Relaxed structures: SnO

In a sheet of SnO, every Sn atom was replaced by Ni or Pb. Each began in the structure of SnO, and the atoms and the in-plane lattice relaxed within its symmetry.

A sheet of PbO, held on the lattice of SnO, relaxed in PBEsol (GPAW):
4
Lattice="3.7693 0 0 0 3.7693 0 0 0 15.3239" pbc="T T F"
Pb 1.885 0 6.397
O 0 0 7.662
O 1.885 1.885 7.662
Pb 0 1.885 8.927
